Relaxed structures: Sc4ZrN5

Biaxial strain was applied to Sc4ZrN5 in the (100) plane. Positive strain is tensile. Indices refer to the conventional cell of the ordered crystal (I4/m). On the cubic axes of the simpler crystal in which Sc and Zr aren't told apart, (100) is of the type {310}. The atoms and the rest of the lattice relaxed, so that the only stress is the imposed one.

Sc4ZrN5 (I4/m), -1% biaxial strain in the (100) plane, relaxed in r2SCAN:
{"group": "C2/m", "cell": {"a": 10.069, "b": 4.465, "c": 7.066, "beta": 134.57}, "sites": [["N", "2b", 0, 0.5, 0], ["N", "4i", 0.0994, 0, 0.3983], ["N", "4i", 0.2017, 0.5, 0.8009], ["Sc", "4i", 0.0994, 0.5, 0.4014], ["Sc", "4i", 0.1984, 0, 0.7977], ["Zr", "2a", 0, 0, 0]]}

Sc4ZrN5 (I4/m), -1% biaxial strain in the (100) plane, relaxed in PBEsol:
{"group": "C2/m", "cell": {"a": 9.992, "b": 4.434, "c": 7.015, "beta": 134.55}, "sites": [["N", "2b", 0, 0.5, 0], ["N", "4i", 0.0995, 0, 0.3988], ["N", "4i", 0.2014, 0.5, 0.8008], ["Sc", "4i", 0.0995, 0.5, 0.4014], ["Sc", "4i", 0.1985, 0, 0.7978], ["Zr", "2a", 0, 0, 0]]}

Sc4ZrN5 (I4/m), -1% biaxial strain in the (100) plane, relaxed in HSE06:
{"group": "C2/m", "cell": {"a": 10.039, "b": 4.451, "c": 7.046, "beta": 134.56}, "sites": [["N", "2b", 0, 0.5, 0], ["N", "4i", 0.0994, 0, 0.8006], ["N", "4i", 0.2019, 0.5, 0.6026], ["Sc", "4i", 0.0995, 0.5, 0.7976], ["Sc", "4i", 0.1985, 0, 0.5991], ["Zr", "2a", 0, 0, 0]]}

Sc4ZrN5 (I4/m), -0.5% biaxial strain in the (100) plane, relaxed in r2SCAN:
{"group": "C2/m", "cell": {"a": 10.081, "b": 4.488, "c": 7.102, "beta": 134.78}, "sites": [["N", "2b", 0, 0.5, 0], ["N", "4i", 0.0993, 0, 0.8006], ["N", "4i", 0.2016, 0.5, 0.6024], ["Sc", "4i", 0.0994, 0.5, 0.7975], ["Sc", "4i", 0.1983, 0, 0.599], ["Zr", "2a", 0, 0, 0]]}

Sc4ZrN5 (I4/m), -0.5% biaxial strain in the (100) plane, relaxed in PBEsol:
{"group": "C2/m", "cell": {"a": 10.007, "b": 4.456, "c": 7.051, "beta": 134.78}, "sites": [["N", "2b", 0, 0.5, 0], ["N", "4i", 0.0995, 0, 0.3985], ["N", "4i", 0.2013, 0.5, 0.8007], ["Sc", "4i", 0.0994, 0.5, 0.4012], ["Sc", "4i", 0.1984, 0, 0.7978], ["Zr", "2a", 0, 0, 0]]}

Sc4ZrN5 (I4/m), -0.5% biaxial strain in the (100) plane, relaxed in HSE06:
{"group": "C2/m", "cell": {"a": 10.051, "b": 4.474, "c": 7.081, "beta": 134.78}, "sites": [["N", "2b", 0, 0.5, 0], ["N", "4i", 0.0993, 0, 0.8007], ["N", "4i", 0.2018, 0.5, 0.6025], ["Sc", "4i", 0.0994, 0.5, 0.7976], ["Sc", "4i", 0.1984, 0, 0.5991], ["Zr", "2a", 0, 0, 0]]}

Sc4ZrN5 (I4/m), +0.5% biaxial strain in the (100) plane, relaxed in r2SCAN:
{"group": "C2/m", "cell": {"a": 10.106, "b": 4.533, "c": 7.12, "beta": 134.78}, "sites": [["N", "2b", 0, 0.5, 0], ["N", "4i", 0.0992, 0, 0.8006], ["N", "4i", 0.2017, 0.5, 0.6026], ["Sc", "4i", 0.0993, 0.5, 0.7975], ["Sc", "4i", 0.1984, 0, 0.5992], ["Zr", "2a", 0, 0, 0]]}

Sc4ZrN5 (I4/m), +0.5% biaxial strain in the (100) plane, relaxed in PBEsol:
{"group": "C2/m", "cell": {"a": 10.035, "b": 4.501, "c": 7.07, "beta": 134.79}, "sites": [["N", "2b", 0, 0.5, 0], ["N", "4i", 0.0994, 0, 0.3983], ["N", "4i", 0.2014, 0.5, 0.8007], ["Sc", "4i", 0.0994, 0.5, 0.401], ["Sc", "4i", 0.1985, 0, 0.7978], ["Zr", "2a", 0, 0, 0]]}

Sc4ZrN5 (I4/m), +0.5% biaxial strain in the (100) plane, relaxed in HSE06:
{"group": "C2/m", "cell": {"a": 10.075, "b": 4.518, "c": 7.099, "beta": 134.77}, "sites": [["N", "2b", 0, 0.5, 0], ["N", "4i", 0.0992, 0, 0.8008], ["N", "4i", 0.2019, 0.5, 0.6028], ["Sc", "4i", 0.0993, 0.5, 0.7976], ["Sc", "4i", 0.1985, 0, 0.5992], ["Zr", "2a", 0, 0, 0]]}

Sc4ZrN5 (I4/m), +1% biaxial strain in the (100) plane, relaxed in r2SCAN:
{"group": "C2/m", "cell": {"a": 10.117, "b": 4.555, "c": 7.104, "beta": 134.56}, "sites": [["N", "2b", 0, 0.5, 0], ["N", "4i", 0.0992, 0, 0.8005], ["N", "4i", 0.202, 0.5, 0.6029], ["Sc", "4i", 0.0993, 0.5, 0.7975], ["Sc", "4i", 0.1985, 0, 0.5994], ["Zr", "2a", 0, 0, 0]]}

Sc4ZrN5 (I4/m), +1% biaxial strain in the (100) plane, relaxed in PBEsol:
{"group": "C2/m", "cell": {"a": 10.049, "b": 4.523, "c": 7.054, "beta": 134.58}, "sites": [["N", "2b", 0, 0.5, 0], ["N", "4i", 0.0994, 0, 0.8004], ["N", "4i", 0.2017, 0.5, 0.6025], ["Sc", "4i", 0.0994, 0.5, 0.7976], ["Sc", "4i", 0.1986, 0, 0.5994], ["Zr", "2a", 0, 0, 0]]}

Sc4ZrN5 (I4/m), +1% biaxial strain in the (100) plane, relaxed in HSE06:
{"group": "C2/m", "cell": {"a": 10.086, "b": 4.541, "c": 7.083, "beta": 134.55}, "sites": [["N", "2b", 0, 0.5, 0], ["N", "4i", 0.0992, 0, 0.8007], ["N", "4i", 0.2021, 0.5, 0.6031], ["Sc", "4i", 0.0993, 0.5, 0.7976], ["Sc", "4i", 0.1986, 0, 0.5994], ["Zr", "2a", 0, 0, 0]]}

Sc4ZrN5 (I4/m), +1% biaxial strain in the (100) plane, other dimensions held, relaxed in r2SCAN:
{"group": "C2/m", "cell": {"a": 10.145, "b": 4.555, "c": 7.137, "beta": 134.71}, "sites": [["N", "2b", 0, 0.5, 0], ["N", "4i", 0.0991, 0, 0.3975], ["N", "4i", 0.202, 0.5, 0.801], ["Sc", "4i", 0.0993, 0.5, 0.4011], ["Sc", "4i", 0.1984, 0, 0.7976], ["Zr", "2a", 0, 0, 0]]}

Sc4ZrN5 (I4/m), +1% biaxial strain in the (100) plane, other dimensions held, relaxed in PBEsol:
{"group": "C2/m", "cell": {"a": 10.072, "b": 4.523, "c": 7.086, "beta": 134.71}, "sites": [["N", "2b", 0, 0.5, 0], ["N", "4i", 0.0993, 0, 0.398], ["N", "4i", 0.2017, 0.5, 0.8009], ["Sc", "4i", 0.0994, 0.5, 0.4011], ["Sc", "4i", 0.1985, 0, 0.7978], ["Zr", "2a", 0, 0, 0]]}

Sc4ZrN5 (I4/m), +1% biaxial strain in the (100) plane, other dimensions held, relaxed in HSE06:
{"group": "C2/m", "cell": {"a": 10.115, "b": 4.541, "c": 7.117, "beta": 134.71}, "sites": [["N", "2b", 0, 0.5, 0], ["N", "4i", 0.0991, 0, 0.3974], ["N", "4i", 0.2021, 0.5, 0.8011], ["Sc", "4i", 0.0993, 0.5, 0.401], ["Sc", "4i", 0.1986, 0, 0.7978], ["Zr", "2a", 0, 0, 0]]}
